Relaxed structures: CaV2O6

One point defect at a time was put into CaV2O6: O vacancy (site 2 of 3); H interstitial. The perfect cell has 27 atoms. Its lattice was held, and the atoms relaxed.

A neutral O vacancy (site 2 of 3) in CaV2O6 (C2/m), 27-atom cell, spin-polarized, relaxed in PBEsol (VASP):
26
Lattice="-1.6649 0 6.9755 5.1628 5.4309 0.0841 -5.1628 5.4309 -0.0841" pbc="T T T"
Ca -5.17 5.431 0.017
O 0.992 5.431 0.931
O 1.101 1.863 0.973
O 1.101 8.999 0.973
O -1.516 3.667 1.68
O -1.516 7.195 1.68
O 3.569 5.431 1.844
V -3.049 3.614 2.235
V -3.049 7.248 2.235
V 2.007 5.431 2.301
O -3.442 5.431 2.622
O 1.819 3.605 2.802
O 1.819 7.256 2.802
O 1.624 5.431 4.224
O -3.284 3.632 4.267
O -3.284 7.23 4.267
V -3.837 5.431 4.522
V 1.424 3.602 4.74
V 1.424 7.259 4.74
O -0.155 3.556 5.172
O -0.155 7.306 5.172
O -5.213 5.431 5.4
O -2.794 1.737 6.063
O -2.794 9.125 6.063
Ca -1.643 3.527 6.908
Ca -1.643 7.335 6.908

A neutral H interstitial in CaV2O6 (C2/m), 27-atom cell, spin-polarized, relaxed in PBEsol (VASP):
28
Lattice="-1.6649 0 6.9755 5.1628 5.4309 0.0841 -5.1628 5.4309 -0.0841" pbc="T T T"
Ca -5.101 5.402 -0.02
Ca -0.05 7.241 0.018
Ca 0.062 3.649 0.064
O 1.246 1.81 0.933
O 1.189 5.514 1.005
O 1.189 8.968 1.005
O -1.429 3.718 1.822
O 3.734 5.334 1.907
O -1.404 7.241 1.951
V -2.993 3.643 2.286
V -3.015 7.241 2.276
V 2.169 5.409 2.37
O -3.342 5.445 2.736
O 1.821 3.607 2.82
O 2.089 7.241 2.925
O -3.557 3.645 4.176
O -3.43 7.241 4.209
H -0.853 7.241 4.216
O 1.606 5.406 4.26
V -3.791 5.431 4.696
V 1.474 7.241 4.743
V 1.372 3.62 4.78
O -5.36 5.482 5.141
O -0.353 7.241 5.066
O -0.197 3.569 5.226
O -2.779 1.81 6.053
O -2.809 5.405 6.078
O -2.809 9.078 6.078
